Computed properties of ZrHf2Ru (P4mm)

ZrHf2Ru was modelled from ZrTa2Ru (P4mm) by replacing Ta by Hf.

Structure relaxed by r2SCAN in a DFT program. Relaxed separately: the hybrid HSE06.

Computing times, on virtual CPUs of a shared AMD EPYC server
Method | k-points | One run
r2SCAN | 12×12×6 | 65 s on 1 CPU
r2SCAN+SOC | 12×12×6 | 1.7 min on 2 CPUs
HSE06 | 10×10×5 | 63 s on 6 CPUs
PBEsol+DMFT (w2dynamics) | 16×16×8 | not given
One run is the wall time to compute the 4-atom cell from scratch, at fixed geometry with those k-points, plus any analysis of its bands, orbitals and charges, which differs between methods. DMFT's k-points and times are for primitive cells, which can have fewer atoms, and one run covers its bands and all the iterations of its loop.

The plasma energy is the unscreened one, from the bands' slopes on the Fermi surface, which was sampled on a fine grid of its own, and not on the k-mesh. It is not the plasmon's energy, which is shifted by transitions between bands. Among metals that have been measured, Drude fits to optical data mostly come within 10% of such values for simple and noble metals. They are up to about 40% lower for transition metals and their compounds, and lower still for strongly correlated ones. The mean over directions is a root mean square. Spin-orbit coupling can matter with Hf: in tests on metals with 5d elements, it lowered the plasma energy by 5% typically and 17% at most. The resistivity is only the part that phonons cause in a perfect, ordered crystal, by the Boltzmann equation with harmonic phonons and no thermal expansion. In tests, half of 74 compounds measured 1.1 to 2 times r2SCAN's value, or 1.2 to 2.1 times PBEsol's, in part from their defects. A quarter measured more, carbides often several times as much, and a few about a third less than was computed. Spin-orbit coupling is left out, and can matter with Hf: in tests with Ta, W, Re, Ir and Pt, leaving it out put the resistivity 4 to 36% low. The mean over directions is the inverse of the mean conductivity, and is near a polycrystal's value. HSE06 tends to make a metal's bands too wide and its moments too large, so a GGA is often nearer to measurement.

The crystal is tetragonal (P4mm). Its primitive cell in POSCAR format:
ZrHf2Ru
1.0
3.2586 0 0
0 3.2586 0
0 0 7.4281
Zr Ru Hf
1 1 2
Direct
0 0 0.0209
0.5 0.5 0.2424
0 0 0.4542
0.5 0.5 0.7362

At 0 K, r2SCAN finds no imaginary vibration in a supercell of 128 atoms.

Method | Formation energy (eV/atom) | Volume per atom (Å³) | Resistivity from phonons at 300 K (mean over directions), in μΩ cm | Drude plasma energy (mean over directions), in eV
r2SCAN | −0.333 | 19.72 | 38.9 | 4.47
HSE06 | −0.379 | 19.80 | n/a | n/a

It has no band gap in r2SCAN, and the states at the Fermi level are mainly Hf d and Zr d. It has none in HSE06 either. Dynamical mean-field theory (PBEsol+DMFT in w2dynamics; U = 4.7 eV and J = 0.62 eV on Ru d) describes the paramagnet at 600 K. Such results depend on U and J. The paramagnet is a Fermi liquid. It has a mass enhancement of 1.0 and no large unscreened d moment.